Relaxed structures: Mo4SeTe7

Biaxial strain was applied to Mo4SeTe7 in the (0001) plane. Positive strain is tensile. The atoms and the rest of the lattice relaxed, so that the only stress is the imposed one.

Mo4SeTe7 (P3m1), relaxed in r2SCAN+rVV10 (VASP):
{"group": "P3m1", "cell": {"a": 3.515, "c": 28.132}, "sites": [["Mo", "1b", "1/3", "2/3", 0.1297], ["Mo", "1b", "1/3", "2/3", 0.6227], ["Mo", "1c", "2/3", "1/3", 0.3684], ["Mo", "1c", "2/3", "1/3", 0.8762], ["Se", "1b", "1/3", "2/3", 0.3123], ["Te", "1b", "1/3", "2/3", 0.4331], ["Te", "1b", "1/3", "2/3", 0.812], ["Te", "1b", "1/3", "2/3", 0.9406], ["Te", "1c", "2/3", "1/3", 0.0655], ["Te", "1c", "2/3", "1/3", 0.194], ["Te", "1c", "2/3", "1/3", 0.5585], ["Te", "1c", "2/3", "1/3", 0.687]]}

Mo4SeTe7 (P3m1), relaxed in LDA (GPAW):
{"group": "P3m1", "cell": {"a": 3.434, "c": 27.173}, "sites": [["Mo", "1b", "1/3", "2/3", 0.1294], ["Mo", "1b", "1/3", "2/3", 0.6228], ["Mo", "1c", "2/3", "1/3", 0.3686], ["Mo", "1c", "2/3", "1/3", 0.8761], ["Se", "1b", "1/3", "2/3", 0.3106], ["Te", "1b", "1/3", "2/3", 0.4354], ["Te", "1b", "1/3", "2/3", 0.8099], ["Te", "1b", "1/3", "2/3", 0.9425], ["Te", "1c", "2/3", "1/3", 0.0631], ["Te", "1c", "2/3", "1/3", 0.1958], ["Te", "1c", "2/3", "1/3", 0.5565], ["Te", "1c", "2/3", "1/3", 0.6892]]}

Mo4SeTe7 (P3m1), -1.2% biaxial strain in the (0001) plane, relaxed in r2SCAN+rVV10 (VASP):
{"group": "P3m1", "cell": {"a": 3.473, "c": 28.313}, "sites": [["Mo", "1b", "1/3", "2/3", 0.1297], ["Mo", "1b", "1/3", "2/3", 0.6227], ["Mo", "1c", "2/3", "1/3", 0.3684], ["Mo", "1c", "2/3", "1/3", 0.8762], ["Se", "1b", "1/3", "2/3", 0.3122], ["Te", "1b", "1/3", "2/3", 0.4332], ["Te", "1b", "1/3", "2/3", 0.8118], ["Te", "1b", "1/3", "2/3", 0.9407], ["Te", "1c", "2/3", "1/3", 0.0654], ["Te", "1c", "2/3", "1/3", 0.1942], ["Te", "1c", "2/3", "1/3", 0.5583], ["Te", "1c", "2/3", "1/3", 0.6872]]}

Mo4SeTe7 (P3m1), -1.2% biaxial strain in the (0001) plane, relaxed in rev-vdW-DF2 (Quantum ESPRESSO):
{"group": "P3m1", "cell": {"a": 3.475, "c": 28.129}, "sites": [["Mo", "1b", "1/3", "2/3", 0.1294], ["Mo", "1b", "1/3", "2/3", 0.6227], ["Mo", "1c", "2/3", "1/3", 0.3686], ["Mo", "1c", "2/3", "1/3", 0.8761], ["Se", "1b", "1/3", "2/3", 0.3116], ["Te", "1b", "1/3", "2/3", 0.4347], ["Te", "1b", "1/3", "2/3", 0.8105], ["Te", "1b", "1/3", "2/3", 0.9418], ["Te", "1c", "2/3", "1/3", 0.0639], ["Te", "1c", "2/3", "1/3", 0.1951], ["Te", "1c", "2/3", "1/3", 0.5572], ["Te", "1c", "2/3", "1/3", 0.6884]]}

Mo4SeTe7 (P3m1), -1.2% biaxial strain in the (0001) plane, relaxed in LDA (GPAW):
{"group": "P3m1", "cell": {"a": 3.393, "c": 27.347}, "sites": [["Mo", "1b", "1/3", "2/3", 0.1294], ["Mo", "1b", "1/3", "2/3", 0.6228], ["Mo", "1c", "2/3", "1/3", 0.3686], ["Mo", "1c", "2/3", "1/3", 0.8762], ["Se", "1b", "1/3", "2/3", 0.3105], ["Te", "1b", "1/3", "2/3", 0.4356], ["Te", "1b", "1/3", "2/3", 0.8097], ["Te", "1b", "1/3", "2/3", 0.9427], ["Te", "1c", "2/3", "1/3", 0.063], ["Te", "1c", "2/3", "1/3", 0.196], ["Te", "1c", "2/3", "1/3", 0.5563], ["Te", "1c", "2/3", "1/3", 0.6894]]}

Mo4SeTe7 (P3m1), -2.4% biaxial strain in the (0001) plane, relaxed in r2SCAN+rVV10 (VASP):
{"group": "P3m1", "cell": {"a": 3.431, "c": 28.491}, "sites": [["Mo", "1b", "1/3", "2/3", 0.1298], ["Mo", "1b", "1/3", "2/3", 0.6227], ["Mo", "1c", "2/3", "1/3", 0.3684], ["Mo", "1c", "2/3", "1/3", 0.8762], ["Se", "1b", "1/3", "2/3", 0.312], ["Te", "1b", "1/3", "2/3", 0.4334], ["Te", "1b", "1/3", "2/3", 0.8117], ["Te", "1b", "1/3", "2/3", 0.9409], ["Te", "1c", "2/3", "1/3", 0.0652], ["Te", "1c", "2/3", "1/3", 0.1944], ["Te", "1c", "2/3", "1/3", 0.5581], ["Te", "1c", "2/3", "1/3", 0.6873]]}

Mo4SeTe7 (P3m1), -2.4% biaxial strain in the (0001) plane, relaxed in rev-vdW-DF2 (Quantum ESPRESSO):
{"group": "P3m1", "cell": {"a": 3.433, "c": 28.304}, "sites": [["Mo", "1b", "1/3", "2/3", 0.1294], ["Mo", "1b", "1/3", "2/3", 0.6227], ["Mo", "1c", "2/3", "1/3", 0.3686], ["Mo", "1c", "2/3", "1/3", 0.8761], ["Se", "1b", "1/3", "2/3", 0.3115], ["Te", "1b", "1/3", "2/3", 0.4349], ["Te", "1b", "1/3", "2/3", 0.8103], ["Te", "1b", "1/3", "2/3", 0.942], ["Te", "1c", "2/3", "1/3", 0.0636], ["Te", "1c", "2/3", "1/3", 0.1953], ["Te", "1c", "2/3", "1/3", 0.5569], ["Te", "1c", "2/3", "1/3", 0.6886]]}

Mo4SeTe7 (P3m1), -2.4% biaxial strain in the (0001) plane, relaxed in LDA (GPAW):
{"group": "P3m1", "cell": {"a": 3.352, "c": 27.53}, "sites": [["Mo", "1b", "1/3", "2/3", 0.1295], ["Mo", "1b", "1/3", "2/3", 0.6227], ["Mo", "1c", "2/3", "1/3", 0.3686], ["Mo", "1c", "2/3", "1/3", 0.8761], ["Se", "1b", "1/3", "2/3", 0.3103], ["Te", "1b", "1/3", "2/3", 0.4357], ["Te", "1b", "1/3", "2/3", 0.8095], ["Te", "1b", "1/3", "2/3", 0.9429], ["Te", "1c", "2/3", "1/3", 0.0629], ["Te", "1c", "2/3", "1/3", 0.1962], ["Te", "1c", "2/3", "1/3", 0.5561], ["Te", "1c", "2/3", "1/3", 0.6895]]}

Mo4SeTe7 (P3m1), -3.6% biaxial strain in the (0001) plane, relaxed in r2SCAN+rVV10 (VASP):
{"group": "P3m1", "cell": {"a": 3.389, "c": 28.673}, "sites": [["Mo", "1b", "1/3", "2/3", 0.1298], ["Mo", "1b", "1/3", "2/3", 0.6226], ["Mo", "1c", "2/3", "1/3", 0.3684], ["Mo", "1c", "2/3", "1/3", 0.8762], ["Se", "1b", "1/3", "2/3", 0.3119], ["Te", "1b", "1/3", "2/3", 0.4336], ["Te", "1b", "1/3", "2/3", 0.8114], ["Te", "1b", "1/3", "2/3", 0.941], ["Te", "1c", "2/3", "1/3", 0.065], ["Te", "1c", "2/3", "1/3", 0.1946], ["Te", "1c", "2/3", "1/3", 0.5579], ["Te", "1c", "2/3", "1/3", 0.6875]]}

Mo4SeTe7 (P3m1), -3.6% biaxial strain in the (0001) plane, relaxed in rev-vdW-DF2 (Quantum ESPRESSO):
{"group": "P3m1", "cell": {"a": 3.391, "c": 28.479}, "sites": [["Mo", "1b", "1/3", "2/3", 0.1295], ["Mo", "1b", "1/3", "2/3", 0.6227], ["Mo", "1c", "2/3", "1/3", 0.3686], ["Mo", "1c", "2/3", "1/3", 0.8761], ["Se", "1b", "1/3", "2/3", 0.3114], ["Te", "1b", "1/3", "2/3", 0.4351], ["Te", "1b", "1/3", "2/3", 0.8101], ["Te", "1b", "1/3", "2/3", 0.9422], ["Te", "1c", "2/3", "1/3", 0.0634], ["Te", "1c", "2/3", "1/3", 0.1955], ["Te", "1c", "2/3", "1/3", 0.5567], ["Te", "1c", "2/3", "1/3", 0.6888]]}

Mo4SeTe7 (P3m1), -3.6% biaxial strain in the (0001) plane, relaxed in LDA (GPAW):
{"group": "P3m1", "cell": {"a": 3.31, "c": 27.718}, "sites": [["Mo", "1b", "1/3", "2/3", 0.1295], ["Mo", "1b", "1/3", "2/3", 0.6227], ["Mo", "1c", "2/3", "1/3", 0.3685], ["Mo", "1c", "2/3", "1/3", 0.8762], ["Se", "1b", "1/3", "2/3", 0.3101], ["Te", "1b", "1/3", "2/3", 0.4358], ["Te", "1b", "1/3", "2/3", 0.8094], ["Te", "1b", "1/3", "2/3", 0.9431], ["Te", "1c", "2/3", "1/3", 0.0627], ["Te", "1c", "2/3", "1/3", 0.1964], ["Te", "1c", "2/3", "1/3", 0.5559], ["Te", "1c", "2/3", "1/3", 0.6896]]}

Mo4SeTe7 (P3m1), -3.6% biaxial strain in the (0001) plane, other dimensions held, relaxed in r2SCAN+rVV10 (VASP):
{"group": "P3m1", "cell": {"a": 3.389, "c": 28.144}, "sites": [["Mo", "1b", "1/3", "2/3", 0.1297], ["Mo", "1b", "1/3", "2/3", 0.6226], ["Mo", "1c", "2/3", "1/3", 0.3684], ["Mo", "1c", "2/3", "1/3", 0.8762], ["Se", "1b", "1/3", "2/3", 0.311], ["Te", "1b", "1/3", "2/3", 0.4347], ["Te", "1b", "1/3", "2/3", 0.8104], ["Te", "1b", "1/3", "2/3", 0.9421], ["Te", "1c", "2/3", "1/3", 0.0639], ["Te", "1c", "2/3", "1/3", 0.1956], ["Te", "1c", "2/3", "1/3", 0.5568], ["Te", "1c", "2/3", "1/3", 0.6885]]}

Mo4SeTe7 (P3m1), -3.6% biaxial strain in the (0001) plane, other dimensions held, relaxed in rev-vdW-DF2 (Quantum ESPRESSO):
{"group": "P3m1", "cell": {"a": 3.391, "c": 27.944}, "sites": [["Mo", "1b", "1/3", "2/3", 0.1295], ["Mo", "1b", "1/3", "2/3", 0.6226], ["Mo", "1c", "2/3", "1/3", 0.3685], ["Mo", "1c", "2/3", "1/3", 0.8761], ["Se", "1b", "1/3", "2/3", 0.3103], ["Te", "1b", "1/3", "2/3", 0.4362], ["Te", "1b", "1/3", "2/3", 0.809], ["Te", "1b", "1/3", "2/3", 0.9433], ["Te", "1c", "2/3", "1/3", 0.0624], ["Te", "1c", "2/3", "1/3", 0.1967], ["Te", "1c", "2/3", "1/3", 0.5555], ["Te", "1c", "2/3", "1/3", 0.6899]]}

Mo4SeTe7 (P3m1), -3.6% biaxial strain in the (0001) plane, other dimensions held, relaxed in LDA (GPAW):
{"group": "P3m1", "cell": {"a": 3.31, "c": 27.169}, "sites": [["Mo", "1b", "1/3", "2/3", 0.1296], ["Mo", "1b", "1/3", "2/3", 0.6227], ["Mo", "1c", "2/3", "1/3", 0.3684], ["Mo", "1c", "2/3", "1/3", 0.8761], ["Se", "1b", "1/3", "2/3", 0.309], ["Te", "1b", "1/3", "2/3", 0.437], ["Te", "1b", "1/3", "2/3", 0.8081], ["Te", "1b", "1/3", "2/3", 0.9442], ["Te", "1c", "2/3", "1/3", 0.0616], ["Te", "1c", "2/3", "1/3", 0.1977], ["Te", "1c", "2/3", "1/3", 0.5547], ["Te", "1c", "2/3", "1/3", 0.6908]]}
